FeCo6Ni5 (P3m1)

The starting structure is that of Co (P6_3/mmc), with 5/12 of the Co replaced by Ni and 1/12 of the Co replaced by Fe in one ordered arrangement.

We optimised the atoms and lattice with plane-wave PBE in our DFT code, keeping the symmetry. We then ran r2SCAN (our DFT code) on the result. For comparison we relaxed it with the machine-learned potential PET-OMat-S.

Computing times, on virtual CPUs of a shared Intel Xeon (Granite Rapids) server
Method | k-points | One run
PBE (our DFT code) | 16×16×2 | 72 s on 16 CPUs
r2SCAN (our DFT code) | 16×16×2 | 3.3 min on 4 CPUs
PET-OMat-S | n/a | under 1 s on 1 CPU
One run is the wall time to compute the 12-atom cell from scratch, at fixed geometry with those k-points, plus any analysis of its bands, orbitals and charges, which differs between methods.

The density of states is a broadened average over interpolated bands, and can be 20% or more from the value at the Fermi level itself. The spins were started parallel, and another order may lie lower. The k-mesh alone can make changes of about 3% in the density of states, so its trend here is hardly resolved.

Trigonal, P3m1 (No. 156), with a = 2.497 Å, c = 24.332 Å
Fe 1b (1/3, 2/3, 0.2083)
Co 1b (1/3, 2/3, 0.3774), 1c (2/3, 1/3, 0.4583), 1b (1/3, 2/3, 0.7093), 1c (2/3, 1/3, 0.7908), 1b (1/3, 2/3, 0.8748), 1c (2/3, 1/3, 0.9564)
Ni 1b (1/3, 2/3, 0.0394), 1c (2/3, 1/3, 0.1244), 1c (2/3, 1/3, 0.2931), 1b (1/3, 2/3, 0.5415), 1c (2/3, 1/3, 0.6263)

Property | Method and value
Formation energy (eV/atom) | PBE gives −0.007, PET-OMat-S gives −0.006
Bulk modulus (GPa) | PET-OMat-S gives 164
Density of states within 0.4 eV of E_F (states/eV per atom) | PBE gives 1.05, r2SCAN gives 0.81

Local-orbital PBE in the program CP2K has no result, as it didn't converge within the allowed steps.

At 0 K, PET-OMat-S finds no imaginary vibration at the zone centre.